Relaxed structures: MoTe2

Sheets with different numbers of (0001) layers were taken from layered MoTe2, stacked as in the bulk. Each sheet stands free in vacuum, and its atoms and in-plane lattice relaxed.

A sheet of MoTe2 (P63/mmc), 1 layer, relaxed in r2SCAN+rVV10 (VASP):
3
Lattice="3.5429 0 0 -1.7715 3.0683 0 0 0 16.6314" pbc="T T F"
Te 1.771 1.023 6.519
Mo 0 2.046 8.316
Te 1.771 1.023 10.113

A sheet of MoTe2 (P63/mmc), 1 layer, relaxed in LDA (GPAW):
3
Lattice="3.4548 0 0 -1.7274 2.9919 0 0 0 16.6314" pbc="T T F"
Te 1.727 0.997 6.524
Mo 0 1.995 8.316
Te 1.727 0.997 10.107

A sheet of MoTe2 (P63/mmc), 2 layers, relaxed in r2SCAN+rVV10 (VASP):
6
Lattice="3.5441 0 0 -1.7721 3.0693 0 0 0 23.6626" pbc="T T F"
Te 1.772 1.023 6.47
Mo 0 2.046 8.266
Te 1.772 1.023 10.065
Te 0 2.046 13.598
Mo 1.772 1.023 15.397
Te 0 2.046 17.193

A sheet of MoTe2 (P63/mmc), 2 layers, relaxed in LDA (GPAW):
6
Lattice="3.458 0 0 -1.729 2.9947 0 0 0 23.6626" pbc="T T F"
Te 1.729 0.998 6.614
Mo 0 1.996 8.403
Te 1.729 0.998 10.198
Te 0 1.996 13.465
Mo 1.729 0.998 15.26
Te 0 1.996 17.048

A sheet of MoTe2 (P63/mmc), 3 layers, relaxed in r2SCAN+rVV10 (VASP):
9
Lattice="3.544 0 0 -1.772 3.0692 0 0 0 30.6939" pbc="T T F"
Te 1.772 1.023 6.429
Mo 0 2.046 8.224
Te 1.772 1.023 10.022
Te 0 2.046 13.55
Mo 1.772 1.023 15.347
Te 0 2.046 17.143
Te 1.772 1.023 20.672
Mo 0 2.046 22.47
Te 1.772 1.023 24.265

A sheet of MoTe2 (P63/mmc), 3 layers, relaxed in LDA (GPAW):
9
Lattice="3.4589 0 0 -1.7295 2.9955 0 0 0 30.6939" pbc="T T F"
Te 1.729 0.999 6.695
Mo 0 1.997 8.483
Te 1.729 0.999 10.277
Te 0 1.997 13.554
Mo 1.729 0.999 15.347
Te 0 1.997 17.14
Te 1.729 0.999 20.416
Mo 0 1.997 22.211
Te 1.729 0.999 23.999
